Relaxed structures: CaCr2O6

In CaCr2O6, a fraction x of the Cr atoms was replaced by Mo. Every composition used one cell of 9 atoms with 2 of these sites, and the atoms and the lattice relaxed.

CaCr2O6 (C2/m), spin-polarized, relaxed in PBEsol (Quantum ESPRESSO):
{"group": "C2/m", "cell": {"a": 10.499, "b": 3.681, "c": 6.79, "beta": 103.92}, "sites": [["Ca", "2a", 0, 0, 0], ["Cr", "4i", 0.2412, 0, 0.6677], ["O", "4i", 0.1031, 0, 0.7283], ["O", "4i", 0.1268, 0.5, 0.1335], ["O", "4i", 0.2395, 0, 0.3908]]}

CaCrMoO6 (Cm), spin-polarized, relaxed in PBEsol (Quantum ESPRESSO):
{"group": "Cm", "cell": {"a": 10.374, "b": 3.785, "c": 6.951, "beta": 104.13}, "sites": [["Ca", "2a", 0.4859, 0.5, 0.9722], ["Cr", "2a", 0.2368, 0, 0.6732], ["Mo", "2a", 0.2661, 0.5, 0.3329], ["O", "2a", 0.0904, 0, 0.7195], ["O", "2a", 0.1265, 0.5, 0.1275], ["O", "2a", 0.254, 0, 0.404], ["O", "2a", 0.2609, 0.5, 0.6178], ["O", "2a", 0.3623, 0, 0.8827], ["O", "2a", 0.4171, 0.5, 0.2701]]}

CaMo2O6 (C2/m), spin-polarized, relaxed in PBEsol (Quantum ESPRESSO):
{"group": "C2/m", "cell": {"a": 10.469, "b": 3.841, "c": 7.149, "beta": 105.64}, "sites": [["Ca", "2a", 0, 0, 0], ["Mo", "4i", 0.2285, 0, 0.6695], ["O", "4i", 0.0772, 0, 0.7232], ["O", "4i", 0.1309, 0.5, 0.1179], ["O", "4i", 0.2445, 0, 0.3903]]}
